Relaxed structures: Mn2GaAl

Films of Mn2GaAl with (110) faces were cut to different thicknesses. Each has the bulk's composition, and bare surfaces. Indices refer to the conventional cell of the ordered crystal (Pmmm). On the tetragonal axes of the simpler crystal in which Al and Ga aren't told apart, (110) is of the type {101}. The in-plane lattice was held at the bulk's, and all atoms relaxed.

The (110) surface of Mn2GaAl (Pmmm), 6.5 Å film, spin-polarized, relaxed in PBE:
12
Lattice="5.4379 0 0 0 4.508 0 0 0 17.3424" pbc="T T F"
Ga 0 2.798 6.302
Al 2.719 2.807 6.396
Mn 1.354 0.543 6.557
Mn 4.084 0.543 6.557
Ga 0 1.219 8.671
Al 2.719 1.219 8.671
Mn 1.365 3.473 8.671
Mn 4.073 3.473 8.671
Mn 1.354 1.896 10.785
Mn 4.084 1.896 10.785
Al 2.719 4.14 10.946
Ga 0 4.149 11.04

The (110) surface of Mn2GaAl (Pmmm), 8.7 Å film, spin-polarized, relaxed in PBE:
16
Lattice="5.4379 0 0 0 4.508 0 0 0 19.5135" pbc="T T F"
Ga 0 2.833 6.286
Al 2.719 2.833 6.392
Mn 1.353 0.565 6.55
Mn 4.085 0.565 6.55
Ga 0 1.235 8.673
Al 2.719 1.23 8.679
Mn 1.365 3.467 8.674
Mn 4.073 3.467 8.674
Mn 1.365 1.836 10.84
Mn 4.073 1.836 10.84
Ga 0 4.067 10.84
Al 2.719 4.073 10.834
Mn 1.353 0.229 12.963
Mn 4.085 0.229 12.963
Al 2.719 2.469 13.121
Ga 0 2.469 13.228

The (110) surface of Mn2GaAl (Pmmm), 10.9 Å film, spin-polarized, relaxed in PBE:
20
Lattice="5.4379 0 0 0 4.508 0 0 0 21.6847" pbc="T T F"
Ga 0 2.81 6.303
Al 2.719 2.815 6.406
Mn 1.354 0.545 6.558
Mn 4.084 0.545 6.558
Ga 0 1.243 8.672
Al 2.719 1.234 8.682
Mn 1.365 3.471 8.675
Mn 4.073 3.471 8.675
Mn 1.361 1.829 10.842
Mn 4.076 1.829 10.842
Ga 0 4.083 10.842
Al 2.719 4.083 10.842
Mn 1.365 0.187 13.009
Mn 4.073 0.187 13.009
Ga 0 2.415 13.012
Al 2.719 2.423 13.003
Mn 1.354 3.113 15.127
Mn 4.084 3.113 15.127
Al 2.719 0.843 15.278
Ga 0 0.848 15.382

The (110) surface of Mn2GaAl (Pmmm), 13.0 Å film, spin-polarized, relaxed in PBE:
24
Lattice="5.4379 0 0 0 4.508 0 0 0 23.8559" pbc="T T F"
Ga 0 2.829 6.294
Al 2.719 2.832 6.406
Mn 1.352 0.563 6.546
Mn 4.086 0.563 6.546
Ga 0 1.246 8.67
Al 2.719 1.237 8.68
Mn 1.364 3.473 8.677
Mn 4.074 3.473 8.677
Mn 1.362 1.837 10.842
Mn 4.076 1.837 10.842
Ga 0 4.094 10.841
Al 2.719 4.09 10.844
Mn 1.362 0.177 13.014
Mn 4.076 0.177 13.014
Ga 0 2.428 13.015
Al 2.719 2.432 13.012
Ga 0 0.767 15.186
Al 2.719 0.776 15.176
Mn 1.364 3.048 15.179
Mn 4.074 3.048 15.179
Mn 1.352 1.45 17.31
Mn 4.086 1.45 17.31
Al 2.719 3.689 17.45
Ga 0 3.693 17.562
